Relaxed structures: Ta8SbS15

A second Sb atom was put on S sites at different distances from the first, in Sb-doped TaS2. All runs used one cell of 24 atoms, in which the atoms and the lattice relaxed.

Ta8SbS15 (P3m1), relaxed in rVV10 (VASP):
{"group": "P3m1", "cell": {"a": 6.723, "c": 12.335}, "sites": [["S", "1a", 0, 0, 0.3858], ["S", "1c", "2/3", "1/3", 0.6162], ["S", "1c", "2/3", "1/3", 0.879], ["S", "3d", 0.0004, 0.5002, 0.1289], ["S", "3d", 0.1653, 0.3305, 0.6197], ["S", "3d", 0.1657, 0.3313, 0.8731], ["S", "3d", 0.5018, 0.0036, 0.3849], ["Sb", "1a", 0, 0, 0.0777], ["Ta", "1b", "1/3", "2/3", 0.2564], ["Ta", "1b", "1/3", "2/3", 0.7458], ["Ta", "3d", 0.3277, 0.1639, 0.2597], ["Ta", "3d", 0.3438, 0.1719, 0.7468]]}

Ta8SbS15 (P3m1), relaxed in r2SCAN+D3(BJ) (our DFT code):
{"group": "P3m1", "cell": {"a": 6.633, "c": 12.105}, "sites": [["S", "1a", 0, 0, 0.3823], ["S", "1c", "2/3", "1/3", 0.618], ["S", "1c", "2/3", "1/3", 0.8823], ["S", "3d", 0.0004, 0.5002, 0.1261], ["S", "3d", 0.1642, 0.3285, 0.8763], ["S", "3d", 0.1654, 0.3308, 0.6229], ["S", "3d", 0.502, 0.0041, 0.382], ["Sb", "1a", 0, 0, 0.076], ["Ta", "1b", "1/3", "2/3", 0.2538], ["Ta", "1b", "1/3", "2/3", 0.75], ["Ta", "3d", 0.3272, 0.1636, 0.2557], ["Ta", "3d", 0.346, 0.173, 0.7495]]}

Ta4SbS7 (C2/m), close pair, relaxed in rVV10 (VASP):
{"group": "C2/m", "cell": {"a": 11.932, "b": 6.863, "c": 12.442, "beta": 95.01}, "sites": [["S", "4i", 0.0542, 0.5, 0.1328], ["S", "4i", 0.0741, 0, 0.3656], ["S", "4i", 0.0788, 0.5, 0.388], ["S", "8j", 0.1767, 0.2456, 0.6119], ["S", "8j", 0.1986, 0.2475, 0.8678], ["Sb", "4i", 0.0455, 0, 0.1079], ["Ta", "4i", 0.2301, 0.5, 0.2609], ["Ta", "4i", 0.2434, 0, 0.2584], ["Ta", "8j", 0.0268, 0.2695, 0.7394]]}

Ta4SbS7 (C2/m), close pair, relaxed in r2SCAN+D3(BJ) (our DFT code):
{"group": "C2/m", "cell": {"a": 11.756, "b": 6.774, "c": 12.291, "beta": 94.73}, "sites": [["S", "4i", 0.0565, 0.5, 0.1314], ["S", "4i", 0.0745, 0, 0.363], ["S", "4i", 0.0793, 0.5, 0.3854], ["S", "8j", 0.1764, 0.246, 0.6149], ["S", "8j", 0.197, 0.2473, 0.8691], ["Sb", "4i", 0.0458, 0, 0.107], ["Ta", "4i", 0.2312, 0.5, 0.2593], ["Ta", "4i", 0.2438, 0, 0.2557], ["Ta", "8j", 0.0255, 0.2698, 0.742]]}

Ta4SbS7 (P-6m2), middle pair, relaxed in rVV10 (VASP):
{"group": "P-6m2", "cell": {"a": 6.871, "c": 11.885}, "sites": [["S", "2i", "2/3", "1/3", 0.3653], ["S", "6n", 0.0059, 0.5029, 0.1342], ["S", "6n", 0.1637, 0.3274, 0.3709], ["Sb", "2g", 0, 0, 0.1477], ["Ta", "1c", "1/3", "2/3", 0], ["Ta", "1d", "1/3", "2/3", 0.5], ["Ta", "3j", 0.3676, 0.1838, 0], ["Ta", "3k", 0.3467, 0.1733, 0.5]]}

Ta4SbS7 (P-6m2), middle pair, relaxed in r2SCAN+D3(BJ) (our DFT code):
{"group": "P-6m2", "cell": {"a": 6.766, "c": 11.672}, "sites": [["S", "2i", "2/3", "1/3", 0.3645], ["S", "6n", 0.0061, 0.503, 0.1341], ["S", "6n", 0.1631, 0.3261, 0.3707], ["Sb", "2g", 0, 0, 0.1481], ["Ta", "1c", "1/3", "2/3", 0], ["Ta", "1d", "1/3", "2/3", 0.5], ["Ta", "3j", 0.3664, 0.1832, 0], ["Ta", "3k", 0.3483, 0.1741, 0.5]]}

Ta4SbS7 (P-3m1), far pair, relaxed in rVV10 (VASP):
{"group": "P-3m1", "cell": {"a": 6.705, "c": 12.736}, "sites": [["S", "2d", "1/3", "2/3", 0.6119], ["S", "6i", 0.1656, 0.3313, 0.1389], ["S", "6i", 0.169, 0.3381, 0.3865], ["Sb", "2d", "1/3", "2/3", 0.9128], ["Ta", "2c", 0, 0, 0.2633], ["Ta", "6i", 0.0077, 0.5038, 0.7351]]}

Ta4SbS7 (P-3m1), far pair, relaxed in r2SCAN+D3(BJ) (our DFT code):
{"group": "P-3m1", "cell": {"a": 6.614, "c": 12.565}, "sites": [["S", "2d", "1/3", "2/3", 0.6144], ["S", "6i", 0.1658, 0.3315, 0.1377], ["S", "6i", 0.1692, 0.3383, 0.3842], ["Sb", "2d", "1/3", "2/3", 0.9121], ["Ta", "2c", 0, 0, 0.2616], ["Ta", "6i", 0.0081, 0.5041, 0.7371]]}
